Relaxed structures: YAlO3

Films of YAlO3 with (100) faces were cut to different thicknesses. Each has the bulk's composition, and bare surfaces. Indices refer to the conventional cell of the ordered crystal (Pnma). The in-plane lattice was held at the bulk's, and all atoms relaxed.

The (100) surface of YAlO3 (Pnma), 5.3 Å film, relaxed in PBEsol (Quantum ESPRESSO):
20
Lattice="7.3688 0 0 0 5.1644 0 0 0 17.8519" pbc="T T F"
O 3.819 1.017 6.684
O 7.234 1.017 6.684
Y 1.842 0.18 7.179
O 5.527 2.996 7.542
Y 5.527 0.046 7.717
O 1.842 2.235 7.814
Al 3.767 2.444 7.802
Al 7.286 2.444 7.802
O 0.329 4.138 8.453
O 3.356 4.138 8.453
O 4.013 1.556 9.399
O 7.04 1.556 9.399
O 5.527 4.817 10.038
Al 0.083 5.026 10.049
Al 3.601 5.026 10.049
Y 1.842 2.629 10.135
O 1.842 0.414 10.31
Y 5.527 2.763 10.673
O 0.134 3.599 11.168
O 3.55 3.599 11.168

The (100) surface of YAlO3 (Pnma), 8.0 Å film, relaxed in PBEsol (Quantum ESPRESSO):
30
Lattice="7.3688 0 0 0 5.1644 0 0 0 20.5162" pbc="T T F"
O 3.815 0.922 6.692
O 7.238 0.922 6.692
Y 1.842 0.138 7.304
O 5.527 3.026 7.364
O 1.842 2.345 7.588
Al 3.799 2.451 7.676
Al 7.254 2.451 7.676
Y 5.527 0.021 7.78
O 0.301 4.086 8.602
O 3.383 4.086 8.602
O 4.02 1.541 9.254
O 7.034 1.541 9.254
Y 1.842 2.697 9.87
O 5.527 4.718 10.207
Al 0 0 10.258
Al 3.684 0 10.258
O 1.842 0.447 10.309
Y 5.527 2.468 10.646
O 0.335 3.623 11.262
O 3.349 3.623 11.262
O 3.986 1.079 11.915
O 7.067 1.079 11.915
Y 1.842 5.143 12.736
Al 0.115 2.713 12.84
Al 3.57 2.713 12.84
O 5.527 2.819 12.928
O 1.842 2.139 13.152
Y 5.527 5.027 13.212
O 0.131 4.243 13.824
O 3.553 4.243 13.824

The (100) surface of YAlO3 (Pnma), 10.7 Å film, relaxed in PBEsol (Quantum ESPRESSO):
40
Lattice="7.3688 0 0 0 5.1644 0 0 0 23.1805" pbc="T T F"
O 3.808 0.935 6.684
O 7.245 0.935 6.684
Y 1.842 0.153 7.312
O 5.527 3.035 7.351
O 1.842 2.354 7.601
Y 5.527 0.035 7.741
Al 3.794 2.462 7.678
Al 7.259 2.462 7.678
O 0.31 4.094 8.605
O 3.374 4.094 8.605
O 4.02 1.562 9.252
O 7.033 1.562 9.252
Y 1.842 2.709 9.902
O 5.527 4.704 10.097
Al 3.718 5.154 10.222
Al 7.335 5.154 10.222
O 1.842 0.439 10.28
Y 5.527 2.529 10.64
O 0.332 3.634 11.321
O 3.353 3.634 11.321
O 4.016 1.052 11.859
O 7.037 1.052 11.859
Y 1.842 5.112 12.541
O 5.527 3.022 12.901
Al 0.034 2.572 12.959
Al 3.651 2.572 12.959
O 1.842 2.122 13.083
Y 5.527 0.127 13.279
O 0.335 4.144 13.929
O 3.349 4.144 13.929
O 3.995 1.512 14.576
O 7.058 1.512 14.576
Y 1.842 2.617 15.44
Al 0.11 5.044 15.502
Al 3.575 5.044 15.502
O 5.527 4.936 15.579
O 1.842 0.453 15.83
Y 5.527 2.735 15.869
O 0.123 3.518 16.497
O 3.561 3.518 16.497
